Relaxed structures: PdPt5Ge3

Hydrostatic pressure was applied to PdPt5Ge3. The atoms and the lattice relaxed at each pressure.

PdPt5Ge3 (Amm2), at 4 GPa, relaxed in PBEsol (VASP):
{"group": "Amm2", "cell": {"a": 3.502, "b": 11.509, "c": 6.645}, "sites": [["Ge", "2b", 0.5, 0, 0.0015], ["Ge", "4d", 0, 0.168, 0.5006], ["Pd", "2b", 0.5, 0, 0.3881], ["Pt", "2a", 0, 0, 0.7236], ["Pt", "4d", 0, 0.1364, 0.1389], ["Pt", "4e", 0.5, 0.1923, 0.804]]}

PdPt5Ge3 (Amm2), at 8 GPa, relaxed in PBEsol (VASP):
{"group": "Amm2", "cell": {"a": 3.461, "b": 11.476, "c": 6.629}, "sites": [["Ge", "2b", 0.5, 0, 0.0013], ["Ge", "4d", 0, 0.1679, 0.5004], ["Pd", "2b", 0.5, 0, 0.388], ["Pt", "2a", 0, 0, 0.7231], ["Pt", "4d", 0, 0.1365, 0.139], ["Pt", "4e", 0.5, 0.1925, 0.8044]]}

PdPt5Ge3 (Amm2), at 12 GPa, relaxed in PBEsol (VASP):
{"group": "Amm2", "cell": {"a": 3.414, "b": 11.463, "c": 6.625}, "sites": [["Ge", "2b", 0.5, 0, 0.0011], ["Ge", "4d", 0, 0.1678, 0.5003], ["Pd", "2b", 0.5, 0, 0.3871], ["Pt", "2a", 0, 0, 0.7217], ["Pt", "4d", 0, 0.137, 0.1395], ["Pt", "4e", 0.5, 0.1923, 0.8052]]}
